Relaxed structures: ZrZn2

A uniaxial stress strained ZrZn2 along [001]. Positive strain is tensile. The atoms and the rest of the lattice relaxed, so that the only stress is the imposed one.

ZrZn2 (Fd-3m), -1% uniaxial strain along [001], relaxed in PBEsol (our DFT code):
{"group": "I4_1/amd", "origin": 2, "cell": {"a": 5.162, "c": 7.206}, "sites": [["Zn", "8c", 0, 0, 0], ["Zr", "4b", 0, 0.25, 0.375]]}

ZrZn2 (Fd-3m), -1% uniaxial strain along [001], relaxed in r2SCAN (our DFT code):
{"group": "I4_1/amd", "origin": 2, "cell": {"a": 5.205, "c": 7.266}, "sites": [["Zn", "8c", 0, 0, 0], ["Zr", "4b", 0, 0.25, 0.375]]}

ZrZn2 (Fd-3m), -1% uniaxial strain along [001], relaxed in LDA (CP2K):
{"group": "I4_1/amd", "origin": 2, "cell": {"a": 5.112, "c": 7.137}, "sites": [["Zn", "8c", 0, 0, 0], ["Zr", "4b", 0, 0.25, 0.375]]}

ZrZn2 (Fd-3m), -2% uniaxial strain along [001], relaxed in PBEsol (our DFT code):
{"group": "I4_1/amd", "origin": 2, "cell": {"a": 5.177, "c": 7.133}, "sites": [["Zn", "8c", 0, 0, 0], ["Zr", "4b", 0, 0.25, 0.375]]}

ZrZn2 (Fd-3m), -2% uniaxial strain along [001], relaxed in r2SCAN (our DFT code):
{"group": "I4_1/amd", "origin": 2, "cell": {"a": 5.22, "c": 7.193}, "sites": [["Zn", "8c", 0, 0, 0], ["Zr", "4b", 0, 0.25, 0.375]]}

ZrZn2 (Fd-3m), -2% uniaxial strain along [001], relaxed in LDA (CP2K):
{"group": "I4_1/amd", "origin": 2, "cell": {"a": 5.128, "c": 7.065}, "sites": [["Zn", "8c", 0, 0, 0], ["Zr", "4b", 0, 0.25, 0.375]]}

ZrZn2 (Fd-3m), -3% uniaxial strain along [001], relaxed in PBEsol (our DFT code):
{"group": "I4_1/amd", "origin": 2, "cell": {"a": 5.194, "c": 7.06}, "sites": [["Zn", "8c", 0, 0, 0], ["Zr", "4b", 0, 0.25, 0.375]]}

ZrZn2 (Fd-3m), -3% uniaxial strain along [001], relaxed in r2SCAN (our DFT code):
{"group": "I4_1/amd", "origin": 2, "cell": {"a": 5.237, "c": 7.119}, "sites": [["Zn", "8c", 0, 0, 0], ["Zr", "4b", 0, 0.25, 0.375]]}

ZrZn2 (Fd-3m), -3% uniaxial strain along [001], relaxed in LDA (CP2K):
{"group": "I4_1/amd", "origin": 2, "cell": {"a": 5.145, "c": 6.993}, "sites": [["Zn", "8c", 0, 0, 0], ["Zr", "4b", 0, 0.25, 0.375]]}

ZrZn2 (Fd-3m), -3% uniaxial strain along [001], other dimensions held, relaxed in PBEsol (our DFT code):
{"group": "I4_1/amd", "origin": 2, "cell": {"a": 5.147, "c": 7.06}, "sites": [["Zn", "8c", 0, 0, 0], ["Zr", "4b", 0, 0.25, 0.375]]}

ZrZn2 (Fd-3m), -3% uniaxial strain along [001], other dimensions held, relaxed in r2SCAN (our DFT code):
{"group": "I4_1/amd", "origin": 2, "cell": {"a": 5.19, "c": 7.119}, "sites": [["Zn", "8c", 0, 0, 0], ["Zr", "4b", 0, 0.25, 0.375]]}

ZrZn2 (Fd-3m), -3% uniaxial strain along [001], other dimensions held, relaxed in LDA (CP2K):
{"group": "I4_1/amd", "origin": 2, "cell": {"a": 5.097, "c": 6.993}, "sites": [["Zn", "8c", 0, 0, 0], ["Zr", "4b", 0, 0.25, 0.375]]}
